Relaxed structures: Ti2Sn

In Ti2Sn, every Sn atom was replaced by Si or Cd. Each began in the structure of Ti2Sn, and the atoms and the lattice relaxed within its symmetry.

Ti2Sn (P63/mmc), relaxed in OFR2 (VASP):
{"group": "P6_3/mmc", "cell": {"a": 4.707, "c": 5.586}, "sites": [["Sn", "2d", "1/3", "2/3", 0.75], ["Ti", "2a", 0, 0, 0], ["Ti", "2c", "1/3", "2/3", 0.25]]}

Ti2Si (P63/mmc), relaxed in OFR2 (VASP):
{"group": "P6_3/mmc", "cell": {"a": 4.406, "c": 5.279}, "sites": [["Si", "2d", "1/3", "2/3", 0.75], ["Ti", "2a", 0, 0, 0], ["Ti", "2c", "1/3", "2/3", 0.25]]}

Ti2Si (P63/mmc), relaxed in HISS (our DFT code):
{"group": "P6_3/mmc", "cell": {"a": 4.385, "c": 5.278}, "sites": [["Si", "2d", "1/3", "2/3", 0.75], ["Ti", "2a", 0, 0, 0], ["Ti", "2c", "1/3", "2/3", 0.25]]}

Ti2Si (P63/mmc), relaxed in HSE06 (our DFT code):
{"group": "P6_3/mmc", "cell": {"a": 4.406, "c": 5.285}, "sites": [["Si", "2d", "1/3", "2/3", 0.75], ["Ti", "2a", 0, 0, 0], ["Ti", "2c", "1/3", "2/3", 0.25]]}

Ti2Cd (P63/mmc), spin-polarized, relaxed in OFR2 (VASP):
{"group": "P6_3/mmc", "cell": {"a": 4.692, "c": 5.718}, "sites": [["Cd", "2d", "1/3", "2/3", 0.75], ["Ti", "2a", 0, 0, 0], ["Ti", "2c", "1/3", "2/3", 0.25]]}

Ti2Cd (P63/mmc), spin-polarized, relaxed in HISS (our DFT code) (doubtful: the run may have ended in a false, metastable or unconverged electronic or spin state):
{"group": "P6_3/mmc", "cell": {"a": 4.775, "c": 5.717}, "sites": [["Cd", "2d", "1/3", "2/3", 0.75], ["Ti", "2a", 0, 0, 0], ["Ti", "2c", "1/3", "2/3", 0.25]]}

Ti2Cd (P63/mmc), spin-polarized, relaxed in LDA (CP2K) (doubtful):
{"group": "P6_3/mmc", "cell": {"a": 4.639, "c": 5.542}, "sites": [["Cd", "2d", "1/3", "2/3", 0.75], ["Ti", "2a", 0, 0, 0], ["Ti", "2c", "1/3", "2/3", 0.25]]}
